Relaxed structures: Fe3NiB4

A uniaxial stress strained Fe3NiB4 along [001]. Positive strain is tensile. Indices refer to the conventional cell of the ordered crystal (Imm2). On the tetragonal axes of the simpler crystal in which Fe and Ni aren't told apart, [001] is of the type <001>. The atoms and the rest of the lattice relaxed, so that the only stress is the imposed one.

Fe3NiB4 (Imm2), -1% uniaxial strain along [001], spin-polarized, relaxed in PBEsol (VASP):
{"group": "Imm2", "cell": {"a": 2.921, "b": 2.921, "c": 14.517}, "sites": [["B", "2a", 0, 0, 0.0899], ["B", "2a", 0, 0, 0.4117], ["B", "2b", 0, 0.5, 0.338], ["B", "2b", 0, 0.5, 0.6609], ["Fe", "2a", 0, 0, 0.5545], ["Fe", "2a", 0, 0, 0.9445], ["Fe", "2b", 0, 0.5, 0.1968], ["Ni", "2b", 0, 0.5, 0.8037]]}

Fe3NiB4 (Imm2), -2% uniaxial strain along [001], spin-polarized, relaxed in PBEsol (VASP):
{"group": "Imm2", "cell": {"a": 2.929, "b": 2.931, "c": 14.37}, "sites": [["B", "2a", 0, 0, 0.3381], ["B", "2a", 0, 0, 0.6608], ["B", "2b", 0, 0.5, 0.0898], ["B", "2b", 0, 0.5, 0.4116], ["Fe", "2a", 0, 0, 0.1968], ["Fe", "2b", 0, 0.5, 0.5545], ["Fe", "2b", 0, 0.5, 0.9446], ["Ni", "2a", 0, 0, 0.8037]]}

Fe3NiB4 (Imm2), -3% uniaxial strain along [001], spin-polarized, relaxed in PBEsol (VASP):
{"group": "Imm2", "cell": {"a": 2.937, "b": 2.941, "c": 14.223}, "sites": [["B", "2a", 0, 0, 0.0898], ["B", "2a", 0, 0, 0.4116], ["B", "2b", 0, 0.5, 0.3382], ["B", "2b", 0, 0.5, 0.6608], ["Fe", "2a", 0, 0, 0.5545], ["Fe", "2a", 0, 0, 0.9447], ["Fe", "2b", 0, 0.5, 0.1968], ["Ni", "2b", 0, 0.5, 0.8037]]}

Fe3NiB4 (Imm2), -3% uniaxial strain along [001], other dimensions held, spin-polarized, relaxed in PBEsol (VASP):
{"group": "Imm2", "cell": {"a": 2.912, "b": 2.912, "c": 14.223}, "sites": [["B", "2a", 0, 0, 0.0882], ["B", "2a", 0, 0, 0.4104], ["B", "2b", 0, 0.5, 0.3391], ["B", "2b", 0, 0.5, 0.662], ["Fe", "2a", 0, 0, 0.5553], ["Fe", "2a", 0, 0, 0.9455], ["Fe", "2b", 0, 0.5, 0.8031], ["Ni", "2b", 0, 0.5, 0.1964]]}
